Relaxed structures: In4As3Sb

Biaxial strain was applied to In4As3Sb in the (001) plane. Positive strain is tensile. Indices refer to the conventional cell of the ordered crystal (Cm). On the hexagonal axes of the simpler crystal in which As and Sb aren't told apart, (001) is of the type {10-11}. The atoms and the rest of the lattice relaxed, so that the only stress is the imposed one.

In4As3Sb (Cm), -1% biaxial strain in the (001) plane, relaxed in PBEsol (VASP):
{"group": "Cm", "cell": {"a": 16.083, "b": 4.333, "c": 7.6, "beta": 117.15}, "sites": [["As", "2a", 0.1868, 0, 0.8505], ["As", "2a", 0.4331, 0.5, 0.2686], ["As", "2a", 0.4422, 0, 0.7767], ["In", "2a", 0.0002, 0, 0.6624], ["In", "2a", 0.2488, 0.5, 0.071], ["In", "2a", 0.2584, 0, 0.6025], ["In", "2a", 0.4922, 0, 0.161], ["Sb", "2a", 0.1864, 0.5, 0.3553]]}

In4As3Sb (Cm), +1% biaxial strain in the (001) plane, relaxed in PBEsol (VASP):
{"group": "Cm", "cell": {"a": 16.188, "b": 4.421, "c": 7.538, "beta": 116.81}, "sites": [["As", "2a", 0.1871, 0, 0.521], ["As", "2a", 0.4334, 0.5, 0.6026], ["As", "2a", 0.4413, 0, 0.1116], ["In", "2a", 0.0006, 0, 0.3366], ["In", "2a", 0.2494, 0.5, 0.4256], ["In", "2a", 0.2579, 0, 0.9125], ["In", "2a", 0.4922, 0, 0.8228], ["Sb", "2a", 0.1861, 0.5, 0.0153]]}

In4As3Sb (Cm), +2% biaxial strain in the (001) plane, relaxed in PBEsol (VASP):
{"group": "Cm", "cell": {"a": 16.12, "b": 4.464, "c": 7.511, "beta": 115.82}, "sites": [["As", "2a", 0.1872, 0, 0.5198], ["As", "2a", 0.4336, 0.5, 0.6052], ["As", "2a", 0.4408, 0, 0.1136], ["In", "2a", 0.0007, 0, 0.3359], ["In", "2a", 0.2497, 0.5, 0.4251], ["In", "2a", 0.2577, 0, 0.9113], ["In", "2a", 0.4922, 0, 0.8227], ["Sb", "2a", 0.186, 0.5, 0.0144]]}

In4As3Sb (Cm), +2% biaxial strain in the (001) plane, other dimensions held, relaxed in PBEsol (VASP):
{"group": "Cm", "cell": {"a": 16.364, "b": 4.464, "c": 7.604, "beta": 116.81}, "sites": [["As", "2a", 0.1871, 0, 0.5208], ["As", "2a", 0.4337, 0.5, 0.6029], ["As", "2a", 0.4407, 0, 0.1106], ["In", "2a", 0.0005, 0, 0.3359], ["In", "2a", 0.2498, 0.5, 0.4264], ["In", "2a", 0.2573, 0, 0.9121], ["In", "2a", 0.4925, 0, 0.8234], ["Sb", "2a", 0.1863, 0.5, 0.0159]]}
